Relaxed structures: HfMoN2

Films of HfMoN2 with (11-20) faces were cut to different thicknesses. Each has the bulk's composition, and bare surfaces. The in-plane lattice was held at the bulk's, and all atoms relaxed.

The (11-20) surface of HfMoN2 (P-6m2), 3.6 Å film, relaxed in PBEsol (VASP):
8
Lattice="4.3815 0 0 0 6.2465 0 0 0 14.8032" pbc="T T F"
N 0.252 5.253 6.199
Hf 2.443 5.3 6.365
N 2.443 1.019 6.777
Mo 0.252 0.921 6.945
Mo 0.252 4.044 7.859
N 2.443 4.142 8.026
Hf 2.443 2.177 8.439
N 0.252 2.13 8.604

The (11-20) surface of HfMoN2 (P-6m2), 5.4 Å film, relaxed in PBEsol (VASP):
12
Lattice="4.3815 0 0 0 6.2465 0 0 0 16.6064" pbc="T T F"
N 0.252 5.029 6.137
Hf 2.443 5.177 6.355
N 2.443 0.898 6.73
Mo 0.252 0.703 7.075
Hf 2.443 2.241 8.303
N 0.252 2.49 8.303
N 2.443 4.447 8.303
Mo 0.252 4.686 8.303
Mo 0.252 0.703 9.531
N 2.443 0.898 9.876
Hf 2.443 5.177 10.251
N 0.252 5.029 10.47

The (11-20) surface of HfMoN2 (P-6m2), 7.2 Å film, relaxed in PBEsol (VASP):
16
Lattice="4.3815 0 0 0 6.2465 0 0 0 18.4096" pbc="T T F"
N 0.252 5.139 6.146
Hf 2.443 5.255 6.275
N 2.443 0.845 7.068
Mo 0.252 0.704 7.251
N 2.443 4.22 7.988
Mo 0.252 4.318 8.138
Hf 2.443 2.208 8.597
N 0.252 2.298 8.567
Hf 2.443 5.331 9.813
N 0.252 5.421 9.843
Mo 0.252 1.195 10.271
N 2.443 1.097 10.422
Mo 0.252 3.827 11.158
N 2.443 3.968 11.341
Hf 2.443 2.132 12.135
N 0.252 2.016 12.264
